TaNb2Au3 (P4/mmm)

This crystal was modelled from TaNb2Rh3 (P4/mmm) by replacing Rh by Au.

The DFT code relaxed the cell in PBEsol, with the DFT code's soft PAW datasets, plane waves to 420 eV, Gaussian smearing of 0.1 eV. A copy was also relaxed with the machine-learned potential MACE-MPA-0.

Computing times, on virtual CPUs of a shared AMD EPYC server
Method | k-points | One run
PBEsol | 12×12×3 | 25 s on 1 CPU
r2SCAN | 12×12×3 | 28 s on 1 CPU
HSE06 | 10×10×3 | 45 s on 4 CPUs
HISS | 10×10×3 | 60 s on 4 CPUs
MACE-MPA-0 | n/a | under 1 s on 1 CPU
PBEsol+DMFT (w2dynamics) | 16×16×4 | not given
One run is the wall time to compute the 6-atom cell from scratch, at fixed geometry with those k-points, plus any analysis of its bands, orbitals and charges, which differs between methods. DMFT's k-points and times are for primitive cells, which can have fewer atoms, and one run covers its bands and all the iterations of its loop.

The plasma energy is the unscreened one, from the bands' slopes on the Fermi surface, which was sampled on a fine grid of its own, and not on the k-mesh. It is not the plasmon's energy, which is shifted by transitions between bands. Among metals that have been measured, Drude fits to optical data mostly come within 10% of such values for simple and noble metals. They are up to about 40% lower for transition metals and their compounds, and lower still for strongly correlated ones. The mean over directions is a root mean square, and can be far from the value in any one direction: here the values in the basal plane and along c differ by a factor of up to 1.6. Spin-orbit coupling can matter with Au and Ta: in tests on metals with 5d elements, it lowered the plasma energy by 5% typically and 17% at most. The resistivity is only the part that phonons cause in a perfect, ordered crystal, by the Boltzmann equation with harmonic phonons and no thermal expansion. In tests, half of 74 compounds measured 1.1 to 2 times r2SCAN's value, or 1.2 to 2.1 times PBEsol's, in part from their defects. A quarter measured more, carbides often several times as much, and a few about a third less than was computed. Spin-orbit coupling is left out, and can matter with Au or Ta: in tests with Ta, W, Re, Ir and Pt, leaving it out put the resistivity 4 to 36% low. The mean over directions is the inverse of the mean conductivity, and is near a polycrystal's value.

The crystal is tetragonal (P4/mmm). Its primitive cell in JSON:
{"lattice_angstrom": [[2.8567, 0.0, 0.0], [0.0, 2.8567, 0.0], [0.0, 0.0, 12.4712]], "species": ["Nb", "Nb", "Au", "Au", "Au", "Ta"], "fractional": [[0.0, 0.0, 0.3328], [0.0, 0.0, 0.6672], [0.5, 0.5, 0.5], [0.5, 0.5, 0.1653], [0.5, 0.5, 0.8347], [0.0, 0.0, 0.0]]}

Formation energy (eV/atom): PBEsol gives −0.131, MACE-MPA-0 gives −0.090
Volume per atom (Å³): PBEsol gives 16.96, MACE-MPA-0 gives 17.56
Resistivity from phonons at 300 K (mean over directions), in μΩ cm: PBEsol gives 14.5
Drude plasma energy (mean over directions), in eV: PBEsol gives 6.81

It has no band gap in PBEsol. It has none in HSE06 or HISS either. Dynamical mean-field theory (PBEsol+DMFT in w2dynamics; U = 3 eV and J = 0.48 eV on Nb d) describes the paramagnet at 600 K. Such results depend on U and J. The paramagnet is a Fermi liquid. It has a mass enhancement of 1.1 and no large unscreened d moment.

At 0 K, PBEsol finds no imaginary vibration in a supercell of 300 atoms.